Relaxed structures: ScInGeSiO7

In ScInGeSiO7, every Ge atom was replaced by Ti or Sn. Each began in the structure of ScInGeSiO7, and the atoms and the lattice relaxed within its symmetry.

ScInTiSiO7 (P1), held on the lattice of ScInGeSiO7, relaxed in PBEsol (VASP):
11
Lattice="-0.9792 -0.0177 4.7312 3.2823 -4.342 -0.0231 3.2853 4.3447 -0.055" pbc="T T T"
In 3.268 -1.701 -0.022
Sc 3.274 1.67 -0.045
O 1.264 -1.369 1.043
O 1.357 1.331 1.006
O 3.747 0.018 1.07
Si 1.1 -0.001 1.937
O -0.413 0.039 2.541
Ti 4.372 -0.016 2.762
O 2.11 0.009 3.244
O 4.213 -1.578 3.68
O 4.14 1.531 3.684
